Relaxed structures: Ag2CuAl

Films of Ag2CuAl with (010) faces were cut to different thicknesses. Each has the bulk's composition, and bare surfaces. Indices refer to the conventional cell of the ordered crystal (Cm). The in-plane lattice was held at the bulk's, and all atoms relaxed.

Ag2CuAl (Cm), relaxed in PBEsol (GPAW):
{"group": "Cm", "cell": {"a": 9.426, "b": 2.97, "c": 4.517, "beta": 109.76}, "sites": [["Ag", "2a", 0.2622, 0, 0.7856], ["Ag", "2a", 0.4884, 0, 0.467], ["Al", "2a", 0.2354, 0.5, 0.2631], ["Cu", "2a", 0.014, 0, 0.9843]]}

The (010) surface of Ag2CuAl (Cm), 4.4 Å film, relaxed in r2SCAN (VASP):
12
Lattice="9.0436 -0.0367 0 -0.6351 4.516 0 0 0 15.9536" pbc="T T F"
Ag 8.661 2.616 6.475
Ag 6.251 4.111 6.515
Al 2.1 0.096 6.56
Cu 4.331 2.122 6.709
Cu -0.026 0.439 7.977
Al 6.516 1.838 7.977
Ag 1.989 2.303 7.977
Ag 3.806 4.39 7.977
Cu 4.331 2.122 9.244
Al 2.1 0.096 9.393
Ag 6.251 4.111 9.439
Ag 8.661 2.616 9.479

The (010) surface of Ag2CuAl (Cm), 4.4 Å film, relaxed in PBEsol (GPAW):
12
Lattice="8.9701 -0.0584 0 -0.641 4.4717 0 0 0 15.9536" pbc="T T F"
Al 2.113 0.104 6.533
Ag 8.578 2.545 6.489
Ag 6.202 4.066 6.52
Cu 4.25 2.087 6.695
Cu -0.005 0.404 7.977
Al 6.44 1.818 7.977
Ag 1.946 2.29 7.977
Ag 3.791 4.333 7.977
Cu 4.25 2.087 9.258
Al 2.113 0.104 9.421
Ag 6.202 4.066 9.434
Ag 8.578 2.545 9.465

The (010) surface of Ag2CuAl (Cm), 5.9 Å film, relaxed in r2SCAN (VASP):
16
Lattice="9.0436 -0.0367 0 -0.6351 4.516 0 0 0 17.4304" pbc="T T F"
Ag 8.59 2.364 6.574
Al 1.381 4.316 6.595
Ag 6.351 4.317 6.587
Cu 4.403 2.471 6.69
Ag 4.358 0.142 7.843
Ag 2.061 2.092 7.821
Al 6.409 2.014 7.935
Cu 0.081 0.201 8.103
Cu 4.285 2.441 9.327
Al 1.569 4.29 9.496
Ag 8.562 2.382 9.587
Ag 6.266 4.332 9.61
Cu 0.199 0.232 10.741
Al 6.22 2.04 10.835
Ag 2.147 2.077 10.843
Ag 4.385 0.124 10.856

The (010) surface of Ag2CuAl (Cm), 5.9 Å film, relaxed in PBEsol (GPAW):
16
Lattice="8.9701 -0.0584 0 -0.641 4.4717 0 0 0 17.4304" pbc="T T F"
Ag 8.526 2.314 6.578
Al 1.382 4.284 6.571
Ag 6.285 4.258 6.578
Cu 4.329 2.425 6.677
Ag 4.332 0.122 7.863
Al 6.35 1.985 7.917
Ag 2.03 2.073 7.851
Cu 0.082 0.192 8.089
Cu 4.247 2.399 9.341
Al 1.545 4.25 9.513
Ag 8.496 2.329 9.568
Ag 6.195 4.28 9.58
Cu 0.164 0.219 10.753
Ag 4.362 0.107 10.853
Al 6.188 2.019 10.859
Ag 2.121 2.051 10.853

The (010) surface of Ag2CuAl (Cm), 7.4 Å film, relaxed in r2SCAN (VASP):
20
Lattice="9.0436 -0.0367 0 -0.6351 4.516 0 0 0 18.9072" pbc="T T F"
Ag 8.613 2.419 6.512
Ag 6.333 4.276 6.542
Al 1.436 4.362 6.572
Cu 4.353 2.412 6.733
Ag 4.371 0.087 7.919
Al 6.413 1.981 7.937
Ag 2.06 2.139 7.906
Cu 0.075 0.247 8.006
Cu 4.323 2.338 9.454
Ag 8.601 2.421 9.454
Ag 6.235 4.289 9.454
Al 1.502 4.399 9.454
Cu 0.075 0.247 10.901
Ag 4.371 0.087 10.988
Al 6.413 1.981 10.97
Ag 2.06 2.139 11.001
Cu 4.353 2.412 12.174
Al 1.436 4.362 12.335
Ag 8.613 2.419 12.395
Ag 6.333 4.276 12.366

The (010) surface of Ag2CuAl (Cm), 7.4 Å film, relaxed in PBEsol (GPAW):
20
Lattice="8.9701 -0.0584 0 -0.641 4.4717 0 0 0 18.9072" pbc="T T F"
Ag 8.544 2.374 6.519
Ag 6.263 4.218 6.541
Al 1.439 4.339 6.54
Cu 4.284 2.35 6.709
Ag 4.356 0.058 7.931
Al 6.355 1.953 7.924
Ag 2.022 2.125 7.92
Cu 0.075 0.239 7.999
Cu 4.263 2.3 9.454
Ag 8.521 2.367 9.454
Ag 6.181 4.234 9.454
Al 1.494 4.362 9.454
Cu 0.075 0.239 10.908
Ag 4.356 0.058 10.977
Al 6.355 1.953 10.983
Ag 2.022 2.125 10.988
Cu 4.284 2.35 12.198
Ag 8.544 2.374 12.388
Ag 6.263 4.218 12.366
Al 1.439 4.339 12.367

The (010) surface of Ag2CuAl (Cm), 8.9 Å film, relaxed in r2SCAN (VASP):
24
Lattice="9.0436 -0.0367 0 -0.6351 4.516 0 0 0 20.3839" pbc="T T F"
Ag 8.598 2.381 6.54
Al 1.454 4.286 6.638
Ag 6.336 4.312 6.572
Cu 4.345 2.485 6.766
Ag 4.364 0.149 7.936
Al 6.408 2.019 7.931
Ag 2.054 2.078 7.918
Cu 0.091 0.201 8.019
Cu 4.322 2.431 9.413
Ag 8.592 2.364 9.501
Al 1.483 4.329 9.511
Ag 6.291 4.339 9.505
Ag 4.388 0.125 10.883
Ag 2.087 2.1 10.879
Al 6.322 2.052 10.873
Cu 0.117 0.191 10.971
Cu 4.295 2.441 12.364
Ag 8.569 2.389 12.448
Al 1.569 4.295 12.453
Ag 6.258 4.318 12.466
Cu 0.141 0.245 13.618
Al 6.293 2.009 13.746
Ag 4.394 0.141 13.844
Ag 2.131 2.073 13.812

The (010) surface of Ag2CuAl (Cm), 8.9 Å film, relaxed in PBEsol (GPAW):
24
Lattice="8.9701 -0.0584 0 -0.641 4.4717 0 0 0 20.3839" pbc="T T F"
Ag 8.534 2.329 6.535
Al 1.444 4.263 6.599
Ag 6.27 4.257 6.558
Cu 4.286 2.43 6.737
Ag 4.341 0.124 7.945
Al 6.355 1.994 7.917
Ag 2.025 2.066 7.923
Cu 0.087 0.19 8.014
Cu 4.265 2.386 9.419
Ag 8.523 2.312 9.494
Al 1.472 4.291 9.504
Ag 6.218 4.282 9.493
Ag 4.358 0.105 10.89
Al 6.278 2.025 10.88
Ag 2.053 2.075 10.891
Cu 0.1 0.18 10.965
Ag 8.506 2.331 12.439
Cu 4.252 2.396 12.37
Al 1.549 4.259 12.467
Ag 6.189 4.273 12.461
Cu 0.121 0.223 13.647
Ag 4.369 0.122 13.849
Al 6.249 1.998 13.785
Ag 2.106 2.05 13.826
